Relaxed structures: WMoS2Te2

The amount of Sb in WMoS2Te2 was varied, by putting it in place of one S atom (next to 3 Mo) in cells of 24 and 12 atoms. In each cell the atoms and the lattice relaxed.

WMoS2Te2 (P3m1), relaxed in PBE+D3(BJ) (VASP):
{"group": "P3m1", "cell": {"a": 3.318, "c": 12.799}, "sites": [["Mo", "1a", 0, 0, 0.2378], ["S", "1a", 0, 0, 0.6229], ["S", "1c", "2/3", "1/3", 0.1227], ["Te", "1a", 0, 0, 0.8898], ["Te", "1c", "2/3", "1/3", 0.3879], ["W", "1c", "2/3", "1/3", 0.739]]}

Sb substituting for S (next to 3 Mo) in WMoS2Te2 (P3m1), 12.5% Sb, relaxed in PBE+D3(BJ) (VASP):
{"group": "P3m1", "cell": {"a": 6.693, "c": 12.823}, "sites": [["Mo", "1c", "2/3", "1/3", 0.2389], ["Mo", "3d", 0.1723, 0.3447, 0.2406], ["S", "1c", "2/3", "1/3", 0.6241], ["S", "3d", 0.0002, 0.5001, 0.1268], ["S", "3d", 0.1664, 0.3328, 0.6239], ["Sb", "1a", 0, 0, 0.0997], ["Te", "1a", 0, 0, 0.3823], ["Te", "1c", "2/3", "1/3", 0.8892], ["Te", "3d", 0.1675, 0.3351, 0.8881], ["Te", "3d", 0.5016, 0.0031, 0.3912], ["W", "1a", 0, 0, 0.7393], ["W", "3d", 0.5004, 0.0007, 0.7382]]}

Sb substituting for S (next to 3 Mo) in WMoS2Te2 (P3m1), 25% Sb, relaxed in PBE+D3(BJ) (VASP):
12
Lattice="3.3191 0 0 -1.6596 2.8744 0 0 0 26.415" pbc="T T T"
Sb 1.66 0.958 1.44
Mo 0 0 3.515
Te 1.66 0.958 5.402
S 0 0 8.435
W 1.66 0.958 9.917
Te 0 0 11.848
S 1.66 0.958 14.828
Mo 0 0 16.3
Te 1.66 0.958 18.221
S 0 0 21.228
W 1.66 0.958 22.711
Te 0 0 24.647
